Mo2SnS2Se4 (P3m1)

This crystal was derived from Mo2CrS2Se4 (P3m1) by replacing Cr by Sn.

We optimised the atoms and lattice with plane-wave r2SCAN+rVV10 in our DFT code, keeping the symmetry. We then ran the hybrid HSE06 (VASP) on the result. For comparison we relaxed it with rVV10 (our DFT code).

Computing times, on virtual CPUs of a shared AMD EPYC server
Method | k-points | One run
r2SCAN+rVV10 (our DFT code) | 11×11×2 | 82 s on 1 CPU
rVV10 (our DFT code) | 11×11×2 | 58 s on 1 CPU
r2SCAN (our DFT code) | 11×11×2 | 60 s on 1 CPU
r2SCAN-L (VASP) | 11×11×2 | not given
PBEsol0 (VASP) | 6×6×1 | not given
HSE06 (VASP) | 10×10×2 | not given
One run is the wall time to compute the 9-atom cell from scratch, at fixed geometry with those k-points, plus any analysis of its bands, orbitals and charges, which differs between methods. HSE06 (VASP) takes its exact exchange from every second k-point along each axis.

A machine-learned potential finds that this structure, once disturbed, distorts and gains at least 76 meV per atom. The formation energy's elemental references include the S8 molecule.

The crystal is trigonal (P3m1). Its primitive cell in JSON:
{"lattice_angstrom": [[1.7005, 2.9453, 0.0], [-3.4009, 0.0, 0.0], [0.0, 0.0, 19.7099]], "species": ["S", "S", "Sn", "Se", "Se", "Se", "Se", "Mo", "Mo"], "fractional": [[0.3333, 0.6667, 0.0804], [0.3333, 0.6667, 0.9153], [0.0, 0.0, 0.9979], [0.0, 0.0, 0.5956], [0.0, 0.0, 0.7606], [0.3333, 0.6667, 0.2683], [0.3333, 0.6667, 0.4333], [0.0, 0.0, 0.3508], [0.3333, 0.6667, 0.6781]]}

At 0 K, r2SCAN+rVV10 finds it unstable, with imaginary vibration at the zone centre (down to 53i cm⁻¹).

Property | r2SCAN+rVV10 | HSE06 | rVV10
Band gap (eV) | 0.00 | 0.39 | 0.00
Formation energy (eV/atom) | −0.552 | n/a | −0.424
Volume per atom (Å³) | 21.94 | n/a | 22.52
Highest TO phonon at Γ (cm⁻¹) | 388 | n/a | 350

It has no band gap in r2SCAN+rVV10. The hybrid PBEsol0 in the program VASP disagrees on the band gap, giving 1.06 eV.